Relaxed structures: Cu2InAlO4

In Cu2InAlO4, every Al atom was replaced by Sc or Ga. Each began in the structure of Cu2InAlO4, and the atoms and the lattice relaxed within its symmetry.

Cu2InAlO4 (P-3m1), relaxed in PBE:
{"group": "P-3m1", "cell": {"a": 3.11, "c": 11.64}, "sites": [["Al", "1a", 0, 0, 0], ["Cu", "2d", "1/3", "2/3", 0.2382], ["In", "1b", 0, 0, 0.5], ["O", "2d", "1/3", "2/3", 0.0779], ["O", "2d", "1/3", "2/3", 0.3978]]}

Cu2InScO4 (P-3m1), relaxed in PBE:
{"group": "P-3m1", "cell": {"a": 3.299, "c": 11.551}, "sites": [["Cu", "2d", "1/3", "2/3", 0.2448], ["In", "1b", 0, 0, 0.5], ["O", "2d", "1/3", "2/3", 0.0862], ["O", "2d", "1/3", "2/3", 0.4051], ["Sc", "1a", 0, 0, 0]]}

Cu2InScO4 (P-3m1), held on the lattice of Cu2InAlO4, relaxed in PBE:
{"group": "P-3m1", "cell": {"a": 3.11, "c": 11.64}, "sites": [["Cu", "2d", "1/3", "2/3", 0.2445], ["In", "1b", 0, 0, 0.5], ["O", "2d", "1/3", "2/3", 0.0893], ["O", "2d", "1/3", "2/3", 0.4011], ["Sc", "1a", 0, 0, 0]]}
